Relaxed structures: SiO2

In SiO2, every Si atom was replaced by Ti or Ge. Each began in the structure of SiO2, and the atoms and the lattice relaxed within its symmetry.

SiO2 (P3121), relaxed in PBE+D3(BJ) (CP2K):
{"group": "P3_121", "cell": {"a": 4.87, "c": 5.393}, "sites": [["O", "6c", 0.1266, 0.7191, 0.4409], ["Si", "3a", 0, 0.462, "2/3"]]}

TiO2 (P3121), relaxed in PBE (our DFT code):
{"group": "P3_121", "cell": {"a": 5.749, "c": 6.316}, "sites": [["O", "6c", 0.2099, 0.784, 0.4977], ["Ti", "3a", 0, 0.4984, "2/3"]]}

GeO2 (P3121), relaxed in PBE+D3(BJ) (CP2K):
{"group": "P3_121", "cell": {"a": 4.959, "c": 5.723}, "sites": [["Ge", "3a", 0, 0.4473, "2/3"], ["O", "6c", 0.078, 0.6892, 0.4171]]}
